Relaxed structures: Ge7Si

One point defect at a time was put into Ge7Si: Ge vacancy (site 2 of 7); Si-on-Ge antisite (site 6 of 7). The perfect cell has 32 atoms. Its lattice was held, and the atoms relaxed.

A neutral Ge vacancy (site 2 of 7) in Ge7Si (Pm), 32-atom cell, spin-polarized, relaxed in r2SCAN:
31
Lattice="-6.5602 0 -6.8725 6.5613 0 -6.8736 -6.5608 -7.9522 0.0005" pbc="T T T"
Ge -6.981 -7.946 -11.441
Ge -2.882 -4.021 -11.329
Ge -10.283 -7.934 -9.212
Ge -6.12 -7.933 -9.116
Ge -6.12 -3.996 -9.116
Ge 0.361 -3.984 -9.136
Ge -3.616 -7.724 -8.922
Ge -3.616 -4.204 -8.922
Ge -9.419 -5.964 -8.017
Si -7.014 -5.964 -8.021
Si -0.476 -5.964 -8.032
Si -6.969 -2.005 -8.02
Ge -2.837 -2 -8.027
Si -0.409 -1.971 -8.021
Ge 3.723 -1.976 -8.028
Ge -3.629 -5.964 -6.166
Ge -6.11 -5.964 -5.79
Ge 0.373 -5.964 -5.777
Ge -6.157 -1.977 -5.752
Ge 0.404 -1.999 -5.753
Ge -10.266 -5.964 -5.712
Ge 2.876 -2.027 -5.699
Ge -3.685 -1.949 -5.698
Ge -2.893 -7.884 -4.686
Ge -2.893 -4.045 -4.686
Ge -6.973 -7.94 -4.601
Ge -6.973 -3.988 -4.601
Ge -0.421 -3.983 -4.568
Ge -9.443 -7.907 -4.455
Ge -6.2 -7.944 -2.263
Ge -3.723 -3.994 -2.34

A neutral Ge vacancy (site 2 of 7) in Ge7Si (Pm), 32-atom cell, spin-polarized, relaxed in PBEsol:
31
Lattice="-6.5495 0 -6.8722 6.5453 0 -6.8683 -6.5474 -7.9596 -0.002" pbc="T T T"
Ge -6.969 -7.948 -11.427
Ge -2.883 -4.034 -11.311
Ge -10.288 -7.931 -9.212
Ge -6.07 -7.93 -9.11
Ge -6.07 -4.01 -9.11
Ge 0.318 -4.014 -9.113
Ge -3.543 -7.662 -8.864
Ge -3.543 -4.277 -8.864
Ge -9.397 -5.97 -8.015
Si -6.987 -5.97 -8.018
Si -0.682 -5.97 -8.028
Si -6.952 -2.017 -8.026
Ge -2.838 -1.996 -8.034
Si -0.404 -1.962 -8.024
Ge 3.71 -1.984 -8.032
Ge -3.549 -5.97 -6.284
Ge -6.053 -5.97 -5.797
Ge 0.333 -5.97 -5.811
Ge -6.147 -1.974 -5.753
Ge 0.401 -2.006 -5.751
Ge -10.271 -5.97 -5.718
Ge 2.877 -2.03 -5.692
Ge -3.67 -1.95 -5.694
Ge -2.898 -7.871 -4.691
Ge -2.898 -4.069 -4.691
Ge -6.952 -7.94 -4.607
Ge -6.952 -3.999 -4.607
Ge -0.419 -3.992 -4.555
Ge -9.428 -7.905 -4.443
Ge -3.739 -4.008 -2.339
Ge -6.228 -7.925 -2.245

A neutral Si-on-Ge antisite (site 6 of 7) in Ge7Si (Pm), 32-atom cell, relaxed in r2SCAN:
32
Lattice="-6.5602 0 -6.8725 6.5613 0 -6.8736 -6.5608 -7.9522 0.0005" pbc="T T T"
Ge -2.877 -3.977 -11.454
Ge -0.418 0 -11.454
Ge -3.699 0 -9.157
Ge 2.883 0 -9.192
Ge -6.162 -3.975 -9.13
Ge -3.69 -3.971 -9.149
Ge 0.399 -3.977 -9.13
Ge 0.407 0 -9.137
Ge -9.388 -5.972 -8.013
Si -6.967 -5.967 -8.022
Ge -2.827 -5.968 -8.028
Si -0.406 -5.965 -8.017
Si -6.966 -1.987 -8.016
Ge -2.827 -1.98 -8.013
Si -0.406 -1.986 -8.023
Ge 3.734 -1.984 -8.028
Ge -6.17 -5.968 -5.756
Ge 0.411 -5.969 -5.755
Ge -6.15 -1.983 -5.755
Ge 0.391 -1.984 -5.757
Ge -10.241 -5.995 -5.715
Ge -3.703 -5.966 -5.742
Ge -3.68 -1.958 -5.715
Ge 2.858 -1.986 -5.743
Ge -6.972 -3.973 -4.581
Ge -2.877 -3.975 -4.581
Ge -0.411 -3.98 -4.582
Si -2.879 0 -4.58
Ge -0.456 0 -4.581
Ge 3.68 0 -4.583
Ge -3.69 -3.981 -2.276
Ge 0.388 0 -2.264

A neutral Si-on-Ge antisite (site 6 of 7) in Ge7Si (Pm), 32-atom cell, relaxed in PBEsol:
32
Lattice="-6.5495 0 -6.8722 6.5453 0 -6.8683 -6.5474 -7.9596 -0.002" pbc="T T T"
Ge -2.877 -3.98 -11.452
Ge -0.42 0 -11.45
Ge -3.696 0 -9.153
Ge 2.874 0 -9.186
Ge -6.154 -3.978 -9.127
Ge -3.685 -3.974 -9.144
Ge 0.393 -3.981 -9.125
Ge 0.402 0 -9.132
Ge -9.371 -5.978 -8.014
Si -6.954 -5.972 -8.023
Ge -2.824 -5.974 -8.028
Si -0.406 -5.97 -8.014
Si -6.954 -1.989 -8.016
Ge -2.824 -1.981 -8.012
Si -0.406 -1.987 -8.021
Ge 3.724 -1.986 -8.026
Ge -6.162 -5.974 -5.757
Ge 0.408 -5.975 -5.753
Ge -6.139 -1.985 -5.755
Ge 0.385 -1.985 -5.755
Ge -10.22 -6.001 -5.715
Ge -3.698 -5.972 -5.742
Ge -3.673 -1.959 -5.713
Ge 2.85 -1.988 -5.74
Ge -6.958 -3.976 -4.582
Ge -2.875 -3.98 -4.581
Ge -0.411 -3.984 -4.58
Si -2.877 0 -4.58
Ge -0.458 0 -4.579
Ge 3.67 0 -4.581
Ge -3.683 -3.986 -2.274
Ge 0.384 0 -2.261
